Relaxed structures: GeC7

In GeC7, one Ge atom in 8 was replaced by B, Si or Sn. All runs used one cell of 64 atoms, in which the atoms and the lattice relaxed.

B substituting for Ge in GeC7 (P-43m), 1 in 8, relaxed in r2SCAN (VASP):
{"group": "P-43m", "cell": {"a": 7.645}, "sites": [["B", "1a", 0, 0, 0], ["C", "4e", 0.1214, 0.1214, 0.1214], ["C", "4e", 0.3643, 0.3643, 0.6357], ["C", "12i", 0.002, 0.2455, 0.7545], ["C", "12i", 0.1346, 0.3621, 0.3621], ["C", "12i", 0.1353, 0.1353, 0.6371], ["C", "12i", 0.2493, 0.2493, 0.4994], ["Ge", "1b", 0.5, 0.5, 0.5], ["Ge", "3c", 0, 0.5, 0.5], ["Ge", "3d", 0, 0, 0.5]]}

B substituting for Ge in GeC7 (P-43m), 1 in 8, relaxed in PBE (VASP):
{"group": "P-43m", "cell": {"a": 7.668}, "sites": [["B", "1a", 0, 0, 0], ["C", "4e", 0.1214, 0.1214, 0.1214], ["C", "4e", 0.364, 0.364, 0.636], ["C", "12i", 0.002, 0.2455, 0.7545], ["C", "12i", 0.1349, 0.3617, 0.3617], ["C", "12i", 0.1356, 0.1356, 0.6374], ["C", "12i", 0.2493, 0.2493, 0.4994], ["Ge", "1b", 0.5, 0.5, 0.5], ["Ge", "3c", 0, 0.5, 0.5], ["Ge", "3d", 0, 0, 0.5]]}

Si substituting for Ge in GeC7 (P-43m), 1 in 8, relaxed in r2SCAN (VASP):
{"group": "P-43m", "cell": {"a": 7.693}, "sites": [["C", "4e", 0.1318, 0.1318, 0.1318], ["C", "4e", 0.3647, 0.3647, 0.6353], ["C", "12i", 0.0012, 0.2492, 0.7508], ["C", "12i", 0.1351, 0.364, 0.364], ["C", "12i", 0.1355, 0.1355, 0.6354], ["C", "12i", 0.2498, 0.2498, 0.4997], ["Ge", "1b", 0.5, 0.5, 0.5], ["Ge", "3c", 0, 0.5, 0.5], ["Ge", "3d", 0, 0, 0.5], ["Si", "1a", 0, 0, 0]]}

Si substituting for Ge in GeC7 (P-43m), 1 in 8, relaxed in PBE (VASP):
{"group": "P-43m", "cell": {"a": 7.717}, "sites": [["C", "4e", 0.1322, 0.1322, 0.1322], ["C", "4e", 0.3643, 0.3643, 0.6357], ["C", "12i", 0.0012, 0.2492, 0.7508], ["C", "12i", 0.1354, 0.3637, 0.3637], ["C", "12i", 0.1358, 0.1358, 0.6358], ["C", "12i", 0.2498, 0.2498, 0.4997], ["Ge", "1b", 0.5, 0.5, 0.5], ["Ge", "3c", 0, 0.5, 0.5], ["Ge", "3d", 0, 0, 0.5], ["Si", "1a", 0, 0, 0]]}

Sn substituting for Ge in GeC7 (P-43m), 1 in 8, relaxed in r2SCAN (VASP):
{"group": "P-43m", "cell": {"a": 7.747}, "sites": [["C", "4e", 0.1435, 0.1435, 0.1435], ["C", "4e", 0.3647, 0.3647, 0.6353], ["C", "12i", 0.0024, 0.2523, 0.2523], ["C", "12i", 0.1354, 0.1354, 0.6344], ["C", "12i", 0.1358, 0.3663, 0.3663], ["C", "12i", 0.2504, 0.2504, 0.5005], ["Ge", "1b", 0.5, 0.5, 0.5], ["Ge", "3c", 0, 0.5, 0.5], ["Ge", "3d", 0, 0, 0.5], ["Sn", "1a", 0, 0, 0]]}

Sn substituting for Ge in GeC7 (P-43m), 1 in 8, relaxed in PBE (VASP):
{"group": "P-43m", "cell": {"a": 7.77}, "sites": [["C", "4e", 0.1437, 0.1437, 0.1437], ["C", "4e", 0.3644, 0.3644, 0.6356], ["C", "12i", 0.0023, 0.2523, 0.2523], ["C", "12i", 0.1357, 0.1357, 0.6348], ["C", "12i", 0.1361, 0.3659, 0.3659], ["C", "12i", 0.2504, 0.2504, 0.5005], ["Ge", "1b", 0.5, 0.5, 0.5], ["Ge", "3c", 0, 0.5, 0.5], ["Ge", "3d", 0, 0, 0.5], ["Sn", "1a", 0, 0, 0]]}
